Relaxed structures: ZnSe

A uniaxial stress strained ZnSe along [11-20]. Positive strain is tensile. The atoms and the rest of the lattice relaxed, so that the only stress is the imposed one.

ZnSe (P63mc), relaxed in PBEsol+U (our DFT code):
{"group": "P6_3mc", "cell": {"a": 3.986, "c": 6.547}, "sites": [["Se", "2b", "1/3", "2/3", 0.3795], ["Zn", "2b", "1/3", "2/3", 0.0055]]}

ZnSe (P63mc), relaxed in rMS-RPBEl (VASP):
{"group": "P6_3mc", "cell": {"a": 4.05, "c": 6.604}, "sites": [["Se", "2b", "1/3", "2/3", 0.3808], ["Zn", "2b", "1/3", "2/3", 0.0042]]}

ZnSe (P63mc), -0.5% uniaxial strain along [11-20], relaxed in r2SCAN (our DFT code):
{"group": "Cmc2_1", "cell": {"a": 3.979, "b": 6.941, "c": 6.577}, "sites": [["Se", "4a", 0, 0.3343, 0.1207], ["Zn", "4a", 0, 0.3332, 0.4943]]}

ZnSe (P63mc), -0.5% uniaxial strain along [11-20], relaxed in PBEsol (VASP):
{"group": "Cmc2_1", "cell": {"a": 3.96, "b": 6.907, "c": 6.544}, "sites": [["Se", "4a", 0, 0.3344, 0.1207], ["Zn", "4a", 0, 0.3332, 0.4943]]}

ZnSe (P63mc), -0.5% uniaxial strain along [11-20], relaxed in PBEsol+U (our DFT code):
{"group": "Cmc2_1", "cell": {"a": 3.966, "b": 6.917, "c": 6.553}, "sites": [["Se", "4a", 0, 0.3344, 0.1207], ["Zn", "4a", 0, 0.3332, 0.4943]]}

ZnSe (P63mc), -0.5% uniaxial strain along [11-20], relaxed in rMS-RPBEl (VASP):
{"group": "Cmc2_1", "cell": {"a": 4.03, "b": 7.03, "c": 6.608}, "sites": [["Se", "4a", 0, 0.3346, 0.1193], ["Zn", "4a", 0, 0.3328, 0.4957]]}

ZnSe (P63mc), +0.5% uniaxial strain along [11-20], relaxed in r2SCAN (our DFT code):
{"group": "Cmc2_1", "cell": {"a": 4.019, "b": 6.913, "c": 6.566}, "sites": [["Se", "4a", 0, 0.3323, 0.6203], ["Zn", "4a", 0, 0.3335, 0.9947]]}

ZnSe (P63mc), +0.5% uniaxial strain along [11-20], relaxed in PBEsol (VASP):
{"group": "Cmc2_1", "cell": {"a": 4.0, "b": 6.879, "c": 6.532}, "sites": [["Se", "4a", 0, 0.3323, 0.6203], ["Zn", "4a", 0, 0.3335, 0.9947]]}

ZnSe (P63mc), +0.5% uniaxial strain along [11-20], relaxed in PBEsol+U (our DFT code):
{"group": "Cmc2_1", "cell": {"a": 4.005, "b": 6.889, "c": 6.542}, "sites": [["Se", "4a", 0, 0.3323, 0.6203], ["Zn", "4a", 0, 0.3335, 0.9947]]}

ZnSe (P63mc), +0.5% uniaxial strain along [11-20], relaxed in rMS-RPBEl (VASP):
{"group": "Cmc2_1", "cell": {"a": 4.071, "b": 7.0, "c": 6.597}, "sites": [["Se", "4a", 0, 0.3316, 0.6191], ["Zn", "4a", 0, 0.3344, 0.9959]]}

ZnSe (P63mc), +1% uniaxial strain along [11-20], relaxed in r2SCAN (our DFT code):
{"group": "Cmc2_1", "cell": {"a": 4.039, "b": 6.899, "c": 6.56}, "sites": [["Se", "4a", 0, 0.3313, 0.6201], ["Zn", "4a", 0, 0.3337, 0.9949]]}

ZnSe (P63mc), +1% uniaxial strain along [11-20], relaxed in PBEsol (VASP):
{"group": "Cmc2_1", "cell": {"a": 4.02, "b": 6.865, "c": 6.527}, "sites": [["Se", "4a", 0, 0.3312, 0.6201], ["Zn", "4a", 0, 0.3336, 0.9949]]}

ZnSe (P63mc), +1% uniaxial strain along [11-20], relaxed in PBEsol+U (our DFT code):
{"group": "Cmc2_1", "cell": {"a": 4.025, "b": 6.875, "c": 6.535}, "sites": [["Se", "4a", 0, 0.3312, 0.6201], ["Zn", "4a", 0, 0.3337, 0.9949]]}

ZnSe (P63mc), +1% uniaxial strain along [11-20], relaxed in rMS-RPBEl (VASP):
{"group": "Cmc2_1", "cell": {"a": 4.091, "b": 6.971, "c": 6.6}, "sites": [["Se", "4a", 0, 0.3302, 0.619], ["Zn", "4a", 0, 0.3348, 0.996]]}

ZnSe (P63mc), +1% uniaxial strain along [11-20], other dimensions held, relaxed in r2SCAN (our DFT code):
{"group": "Cmc2_1", "cell": {"a": 4.039, "b": 6.927, "c": 6.571}, "sites": [["Se", "4a", 0, 0.3319, 0.6201], ["Zn", "4a", 0, 0.3336, 0.9949]]}

ZnSe (P63mc), +1% uniaxial strain along [11-20], other dimensions held, relaxed in PBEsol (VASP):
{"group": "Cmc2_1", "cell": {"a": 4.02, "b": 6.893, "c": 6.538}, "sites": [["Se", "4a", 0, 0.3319, 0.62], ["Zn", "4a", 0, 0.3335, 0.995]]}

ZnSe (P63mc), +1% uniaxial strain along [11-20], other dimensions held, relaxed in PBEsol+U (our DFT code):
{"group": "Cmc2_1", "cell": {"a": 4.025, "b": 6.903, "c": 6.547}, "sites": [["Se", "4a", 0, 0.3318, 0.62], ["Zn", "4a", 0, 0.3336, 0.995]]}

ZnSe (P63mc), +1% uniaxial strain along [11-20], other dimensions held, relaxed in rMS-RPBEl (VASP):
{"group": "Cmc2_1", "cell": {"a": 4.091, "b": 7.015, "c": 6.602}, "sites": [["Se", "4a", 0, 0.3316, 0.619], ["Zn", "4a", 0, 0.334, 0.996]]}
